Crystal record: Li10ZnAgCu2 (C2)

This crystal was derived from Ag6Cu (Immm) by replacing 83.3% of the Ag by Au in an ordered pattern, then replacing Au by Li, then replacing 50% of the Ag by Zn in an ordered pattern.

r2SCAN: meta-GGA DFT (our DFT code), gave the structure
HSE06: hybrid DFT (our DFT code), relaxed for itself
PBEsol: plane-wave DFT (our DFT code), relaxed for itself
PET-OMat-S: machine-learned potential, relaxed for itself

Computing times, on virtual CPUs of a shared Intel Xeon server
Method | k-points | One run
r2SCAN (our DFT code) | 7×7×7 | 3.5 min on 2 CPUs
r2SCAN (GPAW) | 7×7×7 | not given
PBEsol (our DFT code) | 7×7×7 | 4.3 min on 1 CPU
r2SCAN+D3(BJ) (our DFT code) | 7×7×7 | 3.7 min on 1 CPU
HSE06 (our DFT code) | 7×7×7 | 2 min on 12 CPUs
HSE12 (our DFT code) | 7×7×7 | 2.1 min on 12 CPUs
PET-OMat-S | n/a | under 1 s on 1 CPU
One run is the wall time to compute the 14-atom cell from scratch, at fixed geometry with those k-points, plus any analysis of its bands, orbitals and charges, which differs between methods.

HSE06 tends to make a metal's bands too wide and its moments too large, so a GGA is often nearer to measurement. The density of states is a broadened average over interpolated bands, and can be 20% or more from the value at the Fermi level itself.

The crystal is monoclinic (C2). Its primitive cell in extended XYZ format, in Å:
14
Lattice="2.6847 4.114 0 2.6833 -4.113 0 -1.3424 -2.057 -9.8087" pbc="T T T"
Cu 1.342 2.057 -9.785
Cu 1.342 -2.056 -9.786
Li 1.342 -2.056 -7.061
Li 1.342 2.057 -7.059
Li 0 0 -2.739
Li 2.684 0 -2.746
Li 1.342 -2.056 -4.367
Li 1.342 2.057 -4.365
Li 1.342 -2.056 -1.18
Li 1.342 2.057 -1.173
Li 0 0 -8.459
Li 2.684 0 -8.464
Zn 0 0 -5.636
Ag 2.684 0 -5.649

At 0 K, PET-OMat-S finds no imaginary vibration in a supercell of 56 atoms. Its r2SCAN energy of mixing from Li5AgCu and Li5ZnCu in the Imm2 structure is −5 meV/atom.

Property | Method and value
Formation energy (eV/atom) | r2SCAN gives −0.024, HSE06 gives −0.049, PBEsol gives −0.034, PET-OMat-S gives −0.071
Volume per atom (Å³) | r2SCAN gives 15.47, HSE06 gives 16.01, PBEsol gives 15.07, PET-OMat-S gives 15.52
Bulk modulus (GPa) | PET-OMat-S gives 28
Density of states within 0.4 eV of E_F (states/eV per atom) | r2SCAN gives 0.34, HSE06 gives 0.32, PBEsol gives 0.36

It has no band gap in r2SCAN. It has none in HSE06 or HSE12 either.